Relaxed structures: Rb2MnF4

In Rb2MnF4, one Mn atom in 4 was replaced by Ni or Bi. All runs used one cell of 28 atoms, in which the atoms and the lattice relaxed.

Rb2MnF4 (C2/m), spin-polarized, relaxed in r2SCAN (VASP):
{"group": "C2/m", "cell": {"a": 5.967, "b": 5.968, "c": 7.534, "beta": 113.29}, "sites": [["F", "4e", 0.25, 0.25, 0], ["F", "4i", 0.1522, 0, 0.3045], ["Mn", "2a", 0, 0, 0], ["Rb", "4i", 0.1466, 0.5, 0.2933]]}

Rb2MnF4 (started in C2/m), spin-polarized, relaxed in PBEsol (VASP) (doubtful: it relaxed to a cell whose proportions differ from the given one's by over 8%):
{"group": "I4/mmm", "cell": {"a": 4.212, "c": 13.73}, "sites": [["F", "4c", 0, 0.5, 0], ["F", "4e", 0, 0, 0.1525], ["Mn", "2a", 0, 0, 0], ["Rb", "4e", 0, 0, 0.354]]}

Ni substituting for Mn in Rb2MnF4 (C2/m), 1 in 4, spin-polarized, relaxed in r2SCAN (VASP):
{"group": "C2/m", "cell": {"a": 11.823, "b": 11.822, "c": 7.508, "beta": 113.16}, "sites": [["F", "4i", 0.0726, 0, 0.2925], ["F", "4i", 0.0771, 0.5, 0.3048], ["F", "8j", 0.1221, 0.1219, 0.9999], ["F", "8j", 0.1255, 0.3746, 0.9997], ["F", "8j", 0.1741, 0.2492, 0.6962], ["Mn", "2b", 0, 0.5, 0], ["Mn", "4e", 0.25, 0.25, 0], ["Ni", "2a", 0, 0, 0], ["Rb", "4i", 0.174, 0, 0.7051], ["Rb", "4i", 0.179, 0.5, 0.7066], ["Rb", "8j", 0.0731, 0.2477, 0.2924]]}

Ni substituting for Mn in Rb2MnF4 (C2/m), 1 in 4, spin-polarized, relaxed in PBEsol (VASP) (doubtful: it relaxed to a cell whose proportions differ from the given one's by over 8%):
{"group": "C2/m", "cell": {"a": 11.792, "b": 11.791, "c": 7.456, "beta": 113.29}, "sites": [["F", "4i", 0.0727, 0, 0.294], ["F", "4i", 0.0775, 0.5, 0.3051], ["F", "8j", 0.1241, 0.1239, 0.0003], ["F", "8j", 0.1255, 0.3745, 0.9993], ["F", "8j", 0.1743, 0.2491, 0.6967], ["Mn", "2b", 0, 0.5, 0], ["Mn", "4e", 0.25, 0.25, 0], ["Ni", "2a", 0, 0, 0], ["Rb", "4i", 0.1739, 0, 0.7073], ["Rb", "4i", 0.1799, 0.5, 0.7076], ["Rb", "8j", 0.0728, 0.247, 0.2909]]}

Bi substituting for Mn in Rb2MnF4 (C2/m), 1 in 4, spin-polarized, relaxed in r2SCAN (VASP):
{"group": "C2/m", "cell": {"a": 12.102, "b": 12.586, "c": 7.55, "beta": 112.79}, "sites": [["Bi", "2a", 0, 0, 0], ["F", "4i", 0.0727, 0.5, 0.3024], ["F", "4i", 0.1155, 0, 0.3316], ["F", "8j", 0.1265, 0.1514, 0.0384], ["F", "8j", 0.1275, 0.3812, 0.9985], ["F", "8j", 0.1653, 0.2389, 0.6994], ["Mn", "2b", 0, 0.5, 0], ["Mn", "4e", 0.25, 0.25, 0], ["Rb", "4i", 0.1704, 0.5, 0.7086], ["Rb", "4i", 0.1874, 0, 0.7123], ["Rb", "8j", 0.072, 0.2638, 0.2997]]}

Bi substituting for Mn in Rb2MnF4 (C2/m), 1 in 4, spin-polarized, relaxed in PBEsol (VASP) (doubtful: it relaxed to a cell whose proportions differ from the given one's by over 8%):
{"group": "C2/m", "cell": {"a": 12.074, "b": 12.628, "c": 7.484, "beta": 112.97}, "sites": [["Bi", "2a", 0, 0, 0], ["F", "4i", 0.0721, 0.5, 0.3032], ["F", "4i", 0.1145, 0, 0.3319], ["F", "8j", 0.1251, 0.1519, 0.0322], ["F", "8j", 0.1276, 0.3816, 0.9997], ["F", "8j", 0.1656, 0.2408, 0.6987], ["Mn", "2b", 0, 0.5, 0], ["Mn", "4e", 0.25, 0.25, 0], ["Rb", "4i", 0.1713, 0.5, 0.7107], ["Rb", "4i", 0.1885, 0, 0.7138], ["Rb", "8j", 0.0709, 0.2642, 0.2968]]}
